Relaxed structures: Ti3Nb2Al2

Films of Ti3Nb2Al2 with (0001) faces were cut to different thicknesses. Each has the bulk's composition, and bare surfaces. Indices refer to the conventional cell of the ordered crystal (R-3m). The in-plane lattice was held at the bulk's, and all atoms relaxed.

Ti3Nb2Al2 (R-3m), relaxed in LDA (our DFT code):
{"group": "R-3m", "cell": {"a": 4.436, "c": 19.834}, "sites": [["Al", "6c", 0, 0, 0.2792], ["Nb", "6c", 0, 0, 0.1386], ["Ti", "3a", 0, 0, 0], ["Ti", "6c", 0, 0, 0.4243]]}

Ti3Nb2Al2 (R-3m), relaxed in GAM (VASP):
{"group": "R-3m", "cell": {"a": 4.53, "c": 19.966}, "sites": [["Al", "6c", 0, 0, 0.2788], ["Nb", "6c", 0, 0, 0.1395], ["Ti", "3a", 0, 0, 0], ["Ti", "6c", 0, 0, 0.4235]]}

The (0001) surface of Ti3Nb2Al2 (R-3m), 6.7 Å film, relaxed in r2SCAN (our DFT code):
7
Lattice="4.5203 0 0 -2.2602 3.9147 0 0 0 18.5531" pbc="T T F"
Nb 2.26 1.305 6.669
Al 0 0 7.687
Ti 0 2.61 8.044
Ti 2.26 1.305 9.277
Ti 0 0 10.509
Al 0 2.61 10.867
Nb 2.26 1.305 11.884

The (0001) surface of Ti3Nb2Al2 (R-3m), 6.7 Å film, relaxed in PBEsol (VASP):
7
Lattice="4.4783 0 0 -2.2391 3.8783 0 0 0 18.5531" pbc="T T F"
Nb 2.239 1.293 6.708
Al 0 0 7.71
Ti 0 2.586 8.045
Ti 2.239 1.293 9.277
Ti 0 0 10.508
Al 0 2.586 10.843
Nb 2.239 1.293 11.845

The (0001) surface of Ti3Nb2Al2 (R-3m), 6.7 Å film, relaxed in LDA (our DFT code):
7
Lattice="4.4361 0 0 -2.218 3.8417 0 0 0 18.5531" pbc="T T F"
Nb 2.218 1.281 6.749
Al 0 0 7.742
Ti 0 2.561 8.051
Ti 2.218 1.281 9.277
Ti 0 0 10.502
Al 0 2.561 10.811
Nb 2.218 1.281 11.804

The (0001) surface of Ti3Nb2Al2 (R-3m), 6.7 Å film, relaxed in GAM (VASP):
7
Lattice="4.5296 0 0 -2.2648 3.9227 0 0 0 18.5531" pbc="T T F"
Nb 2.265 1.308 6.628
Al 0 0 7.706
Ti 0 2.615 8.052
Ti 2.265 1.308 9.277
Ti 0 0 10.501
Al 0 2.615 10.847
Nb 2.265 1.308 11.925

The (0001) surface of Ti3Nb2Al2 (R-3m), 13.3 Å film, relaxed in LDA (our DFT code):
14
Lattice="4.4361 0 0 -2.218 3.8417 0 0 0 25.217" pbc="T T F"
Nb 2.218 1.281 6.748
Al 0 0 7.886
Ti 0 2.561 7.95
Ti 2.218 1.281 9.236
Al 0 2.561 10.549
Ti 0 0 10.862
Nb 2.218 1.281 12.008
Nb 0 2.561 13.209
Ti 0 0 14.355
Al 2.218 1.281 14.668
Ti 0 2.561 15.981
Al 0 0 17.331
Ti 2.218 1.281 17.267
Nb 0 2.561 18.469

The (0001) surface of Ti3Nb2Al2 (R-3m), 13.3 Å film, relaxed in GAM (VASP):
14
Lattice="4.5296 0 0 -2.2648 3.9227 0 0 0 25.217" pbc="T T F"
Nb 2.265 1.308 6.605
Al 0 0 7.857
Ti 0 2.615 7.879
Ti 2.265 1.308 9.201
Al 0 2.615 10.526
Ti 0 0 10.849
Nb 2.265 1.308 12.015
Nb 0 2.615 13.202
Ti 0 0 14.368
Al 2.265 1.308 14.691
Ti 0 2.615 16.016
Ti 2.265 1.308 17.338
Al 0 0 17.36
Nb 0 2.615 18.612

The (0001) surface of Ti3Nb2Al2 (R-3m), 20.0 Å film, relaxed in r2SCAN (our DFT code):
21
Lattice="4.5203 0 0 -2.2602 3.9147 0 0 0 31.8809" pbc="T T F"
Nb 2.26 1.305 6.621
Al 0 0 7.749
Ti 0 2.61 7.869
Ti 2.26 1.305 9.164
Al 0 2.61 10.516
Ti 0 0 10.787
Nb 2.26 1.305 12.026
Nb 0 2.61 13.182
Ti 0 0 14.097
Al 2.26 1.305 14.847
Ti 0 2.61 15.94
Al 0 0 17.034
Ti 2.26 1.305 17.784
Nb 0 2.61 18.699
Nb 0 0 19.855
Ti 2.26 1.305 21.094
Al 0 2.61 21.365
Ti 0 0 22.717
Ti 0 2.61 24.012
Al 2.26 1.305 24.132
Nb 0 0 25.259

The (0001) surface of Ti3Nb2Al2 (R-3m), 20.0 Å film, relaxed in PBEsol (VASP):
21
Lattice="4.4783 0 0 -2.2391 3.8783 0 0 0 31.8809" pbc="T T F"
Nb 2.239 1.293 6.703
Al 0 0 7.839
Ti 0 2.586 7.915
Ti 2.239 1.293 9.216
Al 0 2.586 10.539
Ti 0 0 10.853
Nb 2.239 1.293 12.049
Nb 0 2.586 13.201
Ti 0 0 14.095
Al 2.239 1.293 14.865
Ti 0 2.586 15.94
Al 0 0 17.016
Ti 2.239 1.293 17.786
Nb 0 2.586 18.68
Nb 0 0 19.831
Ti 2.239 1.293 21.028
Al 0 2.586 21.341
Ti 0 0 22.665
Al 2.239 1.293 24.042
Ti 0 2.586 23.966
Nb 0 0 25.178

The (0001) surface of Ti3Nb2Al2 (R-3m), 20.0 Å film, relaxed in LDA (our DFT code):
21
Lattice="4.4361 0 0 -2.218 3.8417 0 0 0 31.8809" pbc="T T F"
Nb 2.218 1.281 6.801
Al 0 0 7.93
Ti 0 2.561 7.993
Ti 2.218 1.281 9.276
Al 0 2.561 10.584
Ti 0 0 10.897
Nb 2.218 1.281 12.075
Nb 0 2.561 13.227
Ti 0 0 14.12
Al 2.218 1.281 14.876
Ti 0 2.561 15.94
Al 0 0 17.005
Ti 2.218 1.281 17.761
Nb 0 2.561 18.653
Nb 0 0 19.806
Ti 2.218 1.281 20.984
Al 0 2.561 21.297
Ti 0 0 22.605
Ti 0 2.561 23.888
Al 2.218 1.281 23.951
Nb 0 0 25.08

The (0001) surface of Ti3Nb2Al2 (R-3m), 20.0 Å film, relaxed in GAM (VASP):
21
Lattice="4.5296 0 0 -2.2648 3.9227 0 0 0 31.8809" pbc="T T F"
Nb 2.265 1.308 6.622
Al 0 0 7.854
Ti 0 2.615 7.894
Ti 2.265 1.308 9.207
Al 0 2.615 10.537
Ti 0 0 10.83
Nb 2.265 1.308 12.059
Nb 0 2.615 13.194
Ti 0 0 14.1
Al 2.265 1.308 14.865
Ti 0 2.615 15.94
Al 0 0 17.016
Ti 2.265 1.308 17.781
Nb 0 2.615 18.687
Nb 0 0 19.822
Ti 2.265 1.308 21.051
Al 0 2.615 21.344
Ti 0 0 22.673
Al 2.265 1.308 24.027
Ti 0 2.615 23.987
Nb 0 0 25.259
